GaTaC2 (R3m)

This crystal was built from GaVC2 (R3m; itself made from SiC by substitution) by replacing V by Ta.

We optimised the atoms and lattice with plane-wave PBE in GPAW, keeping the symmetry. For comparison we relaxed it with the machine-learned potential MACE-MPA-0 and r2SCAN+rVV10 (VASP).

Computing times, on virtual CPUs of a shared server
Method | k-points | One run
PBE (GPAW) | 10×10×10 | 87 s on 2 CPUs
r2SCAN+rVV10 (VASP) | 10×10×10 | not given
MACE-MPA-0 | n/a | under 1 s on 1 CPU
One run is the wall time to compute the 4-atom cell from scratch, at fixed geometry with those k-points, plus any analysis of its bands, orbitals and charges, which differs between methods.

The formation energy's elemental references include diamond-cubic C. In PBE, the conduction edge lies off the points of symmetry and was only roughly located, which at times puts the electron mass 10% or more off.

Band gap (eV): PBE gives 0.63, r2SCAN+rVV10 gives 0.72
Formation energy (eV/atom): PBE gives 0.270, MACE-MPA-0 gives 0.282
Volume per atom (Å³): PBE gives 13.87, MACE-MPA-0 gives 13.44, r2SCAN+rVV10 gives 13.41
Bulk modulus (GPa): MACE-MPA-0 gives 152
Harmonic-mean electron mass (m_e): PBE gives 0.453
Harmonic-mean hole mass (m_e): PBE gives 1.57
Shear modulus (GPa): MACE-MPA-0 gives 58

In PBE the gap is indirect; the valence edge is mainly Ta d and C p; the conduction edge is mainly Ta d.

At 0 K, PBE finds no imaginary vibration at the zone centre. In PBE it is unstable against its elements.

The crystal is trigonal (R3m). Its primitive cell in JSON:
{"lattice_angstrom": [[-3.4408, 0.0, 0.0], [1.7204, -2.9799, 0.0], [1.7204, 0.9933, 5.4117]], "species": ["C", "C", "Ta", "Ga"], "fractional": [[0.0071, 0.0036, 0.0107], [0.998, 0.499, 0.497], [0.7539, 0.377, 0.1309], [0.7409, 0.8705, 0.6114]]}

Ta has 4 C at 1.98 to 2.09 Å; Ga has 4 C at 2.08 to 2.16 Å.